Crystal record: WTiCN (P2/m)

This crystal was modelled from TaNbCN (Pm; itself made from NbN by substitution) by replacing Ta by W, then replacing Nb by Ti.

Method
Structure relaxed by r2SCAN in the program VASP. Relaxed separately: PBEsol (Quantum ESPRESSO) and the machine-learned potential PET-OMat-S.

Computing times, on virtual CPUs of a shared server
Method | k-points | One run
r2SCAN (VASP) | 7×11×6 | not given
r2SCAN (GPAW) | 7×11×6 | 3 min on 8 CPUs
PBEsol (Quantum ESPRESSO) | 7×11×6 | not given
TPSS (VASP) | 7×11×6 | not given
PET-OMat-S | n/a | under 1 s on 1 CPU
One run is the wall time to compute the 8-atom cell from scratch, at fixed geometry with those k-points, plus any analysis of its bands, orbitals and charges, which differs between methods.

The cell's proportions changed by 33% as it relaxed. The density of states is a broadened average over interpolated bands, and can be 20% or more from the value at the Fermi level itself. The formation energy's elemental references include diamond-cubic C.

Structure
Monoclinic, P2/m (No. 10), with a = 5.095 Å, b = 2.935 Å, c = 5.338 Å, β = 90.8°
C 1d (1/2, 0, 0), 1b (0, 1/2, 0)
N 1f (0, 1/2, 1/2), 1g (1/2, 0, 1/2)
Ti 2n (0.332, 1/2, 0.252)
W 2m (0.176, 0, 0.762)

Properties
Property | Method and value
Formation energy (eV/atom) | r2SCAN gives −0.758, PBEsol gives −0.783, PET-OMat-S gives −0.674
Volume per atom (Å³) | r2SCAN gives 9.98, PBEsol gives 9.76, PET-OMat-S gives 10.02
Bulk modulus (GPa) | PET-OMat-S gives 289
Density of states at E_F (states/eV per atom) | r2SCAN gives 0.50, PBEsol gives 0.50

It has no band gap in r2SCAN, and the states at the Fermi level are mainly Ti d and W d.

Stability
At 0 K, PET-OMat-S finds no imaginary vibration in a supercell of 64 atoms.